Orthorhombic HfZrRu3N5 from first principles

This crystal was modelled from HfZrTi3N5 (Imm2; itself made from TiN by substitution) by replacing Ti by Ru.

VASP relaxed the cell in PBE, with PBE PAW potentials (N, Zr_sv, Ru_pv, Hf_pv), a 520 eV cutoff, Gaussian smearing of 0.1 eV. That geometry also served for rSCAN (VASP). A copy was also relaxed with the machine-learned potential PET-OMat-S.

Computing times, on virtual CPUs of a shared server
Method | k-points | One run
PBE (VASP) | 9×9×9 | 1.9 min on 6 CPUs
rSCAN (VASP) | 9×9×9 | 7.1 min on 4 CPUs
PET-OMat-S | n/a | under 1 s on 1 CPU
One run is the wall time to compute the 10-atom cell from scratch, at fixed geometry with those k-points, plus any analysis of its bands, orbitals and charges, which differs between methods.

A machine-learned potential finds that this structure, once disturbed, distorts and gains at least 24 meV per atom. The density of states is a broadened average over interpolated bands, and can be 20% or more from the value at the Fermi level itself.

The crystal is orthorhombic (Imm2). Its primitive cell in extended XYZ format, in Å:
10
Lattice="-3.2573 0 0 0 4.2753 0 1.6287 -2.1376 -7.8165" pbc="T T T"
N -1.629 0 -7.359
N -1.629 0 -1.404
N 0 2.138 -3.226
N -1.629 0 -4.512
N 0 2.138 -6.43
Ru 0 0 -0.201
Ru -1.629 2.138 -1.899
Ru 0 0 -6.086
Zr -1.629 2.138 -4.95
Hf 0 0 -3.017

Property | Method and value
Formation energy (eV/atom) | PBE gives −0.387, PET-OMat-S gives −0.460
Volume per atom (Å³) | PBE gives 10.89, PET-OMat-S gives 10.81
Density of states at E_F (states/eV per atom) | PBE gives 0.49, rSCAN gives 0.40

It has no band gap in PBE, and the states at the Fermi level are mainly Ru d. Local-orbital PBE in the program SIESTA disagrees on the formation energy, giving −0.598 eV/atom.

At 0 K, PET-OMat-S finds it unstable, with imaginary vibration at the zone centre (down to 100i cm⁻¹).